Relaxed structures: RbNaZn2As2

In RbNaZn2As2, every As atom was replaced by P, Sb or Bi. Each began in the structure of RbNaZn2As2, and the atoms and the lattice relaxed within its symmetry.

RbNaZn2As2 (P-3m1), relaxed in r2SCAN (VASP):
{"group": "P-3m1", "cell": {"a": 4.195, "c": 9.745}, "sites": [["As", "2d", "1/3", "2/3", 0.7214], ["Na", "1b", 0, 0, 0.5], ["Rb", "1a", 0, 0, 0], ["Zn", "2d", "1/3", "2/3", 0.288]]}

RbNaZn2As2 (P-3m1), relaxed in PBEsol (VASP):
{"group": "P-3m1", "cell": {"a": 4.186, "c": 9.662}, "sites": [["As", "2d", "1/3", "2/3", 0.7237], ["Na", "1b", 0, 0, 0.5], ["Rb", "1a", 0, 0, 0], ["Zn", "2d", "1/3", "2/3", 0.2873]]}

RbNaZn2As2 (P-3m1), relaxed in PBEsol+D3 (SIESTA):
{"group": "P-3m1", "cell": {"a": 4.218, "c": 9.158}, "sites": [["As", "2d", "1/3", "2/3", 0.7174], ["Na", "1b", 0, 0, 0.5], ["Rb", "1a", 0, 0, 0], ["Zn", "2d", "1/3", "2/3", 0.3062]]}

RbNaZn2P2 (P-3m1), relaxed in r2SCAN (VASP):
{"group": "P-3m1", "cell": {"a": 4.042, "c": 9.66}, "sites": [["Na", "1b", 0, 0, 0.5], ["P", "2d", "1/3", "2/3", 0.7201], ["Rb", "1a", 0, 0, 0], ["Zn", "2d", "1/3", "2/3", 0.2861]]}

RbNaZn2P2 (P-3m1), relaxed in PBEsol (VASP):
{"group": "P-3m1", "cell": {"a": 4.03, "c": 9.58}, "sites": [["Na", "1b", 0, 0, 0.5], ["P", "2d", "1/3", "2/3", 0.7227], ["Rb", "1a", 0, 0, 0], ["Zn", "2d", "1/3", "2/3", 0.2845]]}

RbNaZn2P2 (P-3m1), relaxed in PBEsol+D3 (SIESTA):
{"group": "P-3m1", "cell": {"a": 4.043, "c": 9.291}, "sites": [["Na", "1b", 0, 0, 0.5], ["P", "2d", "1/3", "2/3", 0.7183], ["Rb", "1a", 0, 0, 0], ["Zn", "2d", "1/3", "2/3", 0.2939]]}

RbNaZn2Sb2 (P-3m1), relaxed in r2SCAN (VASP):
{"group": "P-3m1", "cell": {"a": 4.513, "c": 10.008}, "sites": [["Na", "1b", 0, 0, 0.5], ["Rb", "1a", 0, 0, 0], ["Sb", "2d", "1/3", "2/3", 0.7221], ["Zn", "2d", "1/3", "2/3", 0.2955]]}

RbNaZn2Sb2 (P-3m1), relaxed in PBEsol (VASP):
{"group": "P-3m1", "cell": {"a": 4.494, "c": 9.826}, "sites": [["Na", "1b", 0, 0, 0.5], ["Rb", "1a", 0, 0, 0], ["Sb", "2d", "1/3", "2/3", 0.7229], ["Zn", "2d", "1/3", "2/3", 0.3001]]}

RbNaZn2Sb2 (P-3m1), relaxed in PBEsol+D3 (SIESTA) (doubtful: it relaxed to a cell whose proportions differ from the given one's by over 8%):
{"group": "P-3m1", "cell": {"a": 4.535, "c": 9.052}, "sites": [["Na", "1b", 0, 0, 0.5], ["Rb", "1a", 0, 0, 0], ["Sb", "2d", "1/3", "2/3", 0.719], ["Zn", "2d", "1/3", "2/3", 0.3316]]}

RbNaZn2Bi2 (P-3m1), relaxed in PBEsol (VASP):
{"group": "P-3m1", "cell": {"a": 4.671, "c": 9.329}, "sites": [["Bi", "2d", "1/3", "2/3", 0.7171], ["Na", "1b", 0, 0, 0.5], ["Rb", "1a", 0, 0, 0], ["Zn", "2d", "1/3", "2/3", 0.3476]]}

RbNaZn2Bi2 (P-3m1), relaxed in PBEsol+D3 (SIESTA) (doubtful: it relaxed to a cell whose proportions differ from the given one's by over 8%):
{"group": "P-3m1", "cell": {"a": 4.681, "c": 8.839}, "sites": [["Bi", "2d", "1/3", "2/3", 0.7236], ["Na", "1b", 0, 0, 0.5], ["Rb", "1a", 0, 0, 0], ["Zn", "2d", "1/3", "2/3", 0.3555]]}

RbNaZn2Sb2 (P-3m1), held on the lattice of RbNaZn2As2, relaxed in r2SCAN (VASP):
{"group": "P-3m1", "cell": {"a": 4.195, "c": 9.751}, "sites": [["Na", "1b", 0, 0, 0.5], ["Rb", "1a", 0, 0, 0], ["Sb", "2d", "1/3", "2/3", 0.7267], ["Zn", "2d", "1/3", "2/3", 0.3124]]}

RbNaZn2Sb2 (P-3m1), held on the lattice of RbNaZn2As2, relaxed in PBEsol (VASP):
{"group": "P-3m1", "cell": {"a": 4.186, "c": 9.662}, "sites": [["Na", "1b", 0, 0, 0.5], ["Rb", "1a", 0, 0, 0], ["Sb", "2d", "1/3", "2/3", 0.7289], ["Zn", "2d", "1/3", "2/3", 0.3157]]}

RbNaZn2Sb2 (P-3m1), held on the lattice of RbNaZn2As2, relaxed in PBEsol+D3 (SIESTA):
{"group": "P-3m1", "cell": {"a": 4.218, "c": 9.164}, "sites": [["Na", "1b", 0, 0, 0.5], ["Rb", "1a", 0, 0, 0], ["Sb", "2d", "1/3", "2/3", 0.726], ["Zn", "2d", "1/3", "2/3", 0.3398]]}
